GeBi2Ga2Te7 (P3m1)

The starting structure is that of GeBi4Te7 (P-3m1), with 1/2 of the Bi replaced by Ga in one ordered arrangement.

How was it computed?
The geometry is from r2SCAN+rVV10 (VASP, 500 eV cutoff) under symmetry constraints. Single-point runs followed with LDA (GPAW). Values from rev-vdW-DF2 (Quantum ESPRESSO) follow a separate relaxation.

Computing times, on virtual CPUs of a shared Intel Xeon server
Method | k-points | One run
r2SCAN+rVV10 (VASP) | 9×9×2 | not given
rev-vdW-DF2 (Quantum ESPRESSO) | 9×9×2 | 3.4 min on 8 CPUs
LDA (GPAW) | 9×9×2 | not given
r2SCAN (VASP) | 9×9×2 | not given
One run is the wall time to compute the 12-atom cell from scratch, at fixed geometry with those k-points, plus any analysis of its bands, orbitals and charges, which differs between methods.

A machine-learned potential finds that this structure, once disturbed, distorts and gains at least 11 meV per atom. The density of states is a broadened average over interpolated bands, and can be 20% or more from the value at the Fermi level itself. The k-mesh alone can make changes of about 3% in the density of states, so its trend here is hardly resolved.

Where are the atoms?
The crystal is trigonal (P3m1). Its primitive cell in extended XYZ format, in Å:
12
Lattice="-2.0943 3.6275 0 -2.0943 -3.6275 0 0 0 23.918" pbc="T T T"
Ga -2.094 -1.209 20.042
Ga -2.094 -1.209 14.216
Ge 0 0 23.61
Te -2.094 1.209 21.954
Te 0 0 12.366
Te 0 0 18.731
Te 0 0 5.392
Te -2.094 -1.209 1.395
Te -2.094 -1.209 8.407
Te -2.094 1.209 15.547
Bi -2.094 1.209 10.241
Bi -2.094 1.209 3.566

What does the calculation predict?
Property | r2SCAN+rVV10 | rev-vdW-DF2 | LDA
Formation energy (eV/atom) | −0.176 | −0.156 | n/a
Volume per atom (Å³) | 30.28 | 29.95 | n/a
Density of states within 0.4 eV of E_F (states/eV per atom) | 0.26 | 0.39 | 0.35

It has no band gap in r2SCAN+rVV10.